Relaxed structures: SrAgO2

In SrAgO2, every Ag atom was replaced by Cu or Au. Each began in the structure of SrAgO2, and the atoms and the lattice relaxed within its symmetry.

SrAgO2 (P4/mmm), relaxed in optPBE-vdW (VASP):
{"group": "P4/mmm", "cell": {"a": 4.252, "c": 3.397}, "sites": [["Ag", "1a", 0, 0, 0], ["O", "2f", 0, 0.5, 0], ["Sr", "1d", 0.5, 0.5, 0.5]]}

SrAgO2 (P4/mmm), relaxed in LDA (Quantum ESPRESSO):
{"group": "P4/mmm", "cell": {"a": 4.128, "c": 3.278}, "sites": [["Ag", "1a", 0, 0, 0], ["O", "2f", 0, 0.5, 0], ["Sr", "1d", 0.5, 0.5, 0.5]]}

SrAgO2 (P4/mmm), relaxed in SCAN (VASP):
{"group": "P4/mmm", "cell": {"a": 4.191, "c": 3.361}, "sites": [["Ag", "1a", 0, 0, 0], ["O", "2f", 0, 0.5, 0], ["Sr", "1d", 0.5, 0.5, 0.5]]}

SrCuO2 (P4/mmm), relaxed in optPBE-vdW (VASP):
{"group": "P4/mmm", "cell": {"a": 3.973, "c": 3.471}, "sites": [["Cu", "1a", 0, 0, 0], ["O", "2f", 0, 0.5, 0], ["Sr", "1d", 0.5, 0.5, 0.5]]}

SrAuO2 (P4/mmm), relaxed in r2SCAN (VASP):
{"group": "P4/mmm", "cell": {"a": 4.232, "c": 3.388}, "sites": [["Au", "1a", 0, 0, 0], ["O", "2f", 0, 0.5, 0], ["Sr", "1d", 0.5, 0.5, 0.5]]}

SrAuO2 (P4/mmm), relaxed in PBEsol (VASP):
{"group": "P4/mmm", "cell": {"a": 4.202, "c": 3.364}, "sites": [["Au", "1a", 0, 0, 0], ["O", "2f", 0, 0.5, 0], ["Sr", "1d", 0.5, 0.5, 0.5]]}

SrAuO2 (P4/mmm), relaxed in optPBE-vdW (VASP):
{"group": "P4/mmm", "cell": {"a": 4.283, "c": 3.417}, "sites": [["Au", "1a", 0, 0, 0], ["O", "2f", 0, 0.5, 0], ["Sr", "1d", 0.5, 0.5, 0.5]]}

SrAuO2 (P4/mmm), relaxed in LDA (Quantum ESPRESSO):
{"group": "P4/mmm", "cell": {"a": 4.165, "c": 3.29}, "sites": [["Au", "1a", 0, 0, 0], ["O", "2f", 0, 0.5, 0], ["Sr", "1d", 0.5, 0.5, 0.5]]}

SrAuO2 (P4/mmm), relaxed in SCAN (VASP):
{"group": "P4/mmm", "cell": {"a": 4.211, "c": 3.391}, "sites": [["Au", "1a", 0, 0, 0], ["O", "2f", 0, 0.5, 0], ["Sr", "1d", 0.5, 0.5, 0.5]]}

SrCuO2 (P4/mmm), held on the lattice of SrAgO2, relaxed in optPBE-vdW (VASP):
{"group": "P4/mmm", "cell": {"a": 4.252, "c": 3.397}, "sites": [["Cu", "1a", 0, 0, 0], ["O", "2f", 0, 0.5, 0], ["Sr", "1d", 0.5, 0.5, 0.5]]}

SrCuO2 (P4/mmm), held on the lattice of SrAgO2, relaxed in LDA (Quantum ESPRESSO):
{"group": "P4/mmm", "cell": {"a": 4.128, "c": 3.278}, "sites": [["Cu", "1a", 0, 0, 0], ["O", "2f", 0, 0.5, 0], ["Sr", "1d", 0.5, 0.5, 0.5]]}
